TiCu2 (P63/mmc)

The starting structure is a calculated one from the Alexandria database (agm002244829).

Method
Structure relaxed by r2SCAN in our DFT code. Also run on that structure: the hybrid HSE06 (our DFT code). Relaxed separately: PBEsol (our DFT code).

Computing times, on virtual CPUs of a shared AMD EPYC server
Method | k-points | One run
r2SCAN (our DFT code) | 8×8×4 | 98 s on 1 CPU
r2SCAN (VASP) | 8×8×4 | not given
PBEsol (our DFT code) | 8×8×4 | 76 s on 1 CPU
HSE06 (our DFT code) | 8×8×4 | 71 s on 16 CPUs
HSE12 (our DFT code) | 8×8×4 | 65 s on 16 CPUs
PBEsol+DMFT (w2dynamics) | 8×8×4 | not given
One run is the wall time to compute the 12-atom cell from scratch, at fixed geometry with those k-points, plus any analysis of its bands, orbitals and charges, which differs between methods. DMFT's k-points and times are for primitive cells, which can have fewer atoms, and one run covers its bands and all the iterations of its loop.

r2SCAN tends to overstate a metal's moments. HSE06 tends to make a metal's bands too wide and its moments too large, so a GGA is often nearer to measurement. The density of states is a broadened average over interpolated bands, and can be 20% or more from the value at the Fermi level itself. Bulk TiCu2 was computed with parallel spins. At its relaxed geometry under PBEsol, one antiparallel start ends within 15 meV per magnetic atom, so the true order is left open. That test may not hold for r2SCAN, which finds much larger moments.

Properties
Formation energy (eV/atom): r2SCAN gives −0.101, PBEsol gives −0.058
Spin moment per atom (μB): r2SCAN gives 0.56, HSE06 gives 0.68, PBEsol gives 0.43
Volume per atom (Å³): r2SCAN gives 13.43, PBEsol gives 13.13
Bulk modulus (GPa): PBEsol gives 149
Density of states within 0.4 eV of E_F (states/eV per atom): r2SCAN gives 0.75, HSE06 gives 0.46, PBEsol gives 1.05
Shear modulus (GPa): PBEsol gives 59

It has no band gap in r2SCAN. It has none in HSE06 or HSE12 either. Dynamical mean-field theory (PBEsol+DMFT in w2dynamics; U = 3.7 eV and J = 0.57 eV on Ti d) describes the paramagnet at 600 K. Such results depend on U and J. The paramagnet is a metal whose quasiparticles are damped, so its mass enhancement is rough. It has a mass enhancement of 1.5 and unscreened d moments of up to 0.7 μB.

Stability
At 0 K, PBEsol finds no imaginary vibration at the zone centre.

Structure
The crystal is hexagonal (P63/mmc). Its primitive cell in fractional coordinates:
a, b, c = 4.85, 4.85, 7.914 Å; α, β, γ = 90°, 90°, 120°
Ti 0.3333 0.6667 0.0595
Ti 0.6667 0.3333 0.9405
Ti 0.6667 0.3333 0.5595
Ti 0.3333 0.6667 0.4405
Cu 0 0 0
Cu 0 0 0.5
Cu 0.831 0.662 0.25
Cu 0.169 0.338 0.75
Cu 0.169 0.831 0.75
Cu 0.831 0.169 0.25
Cu 0.338 0.169 0.25
Cu 0.662 0.831 0.75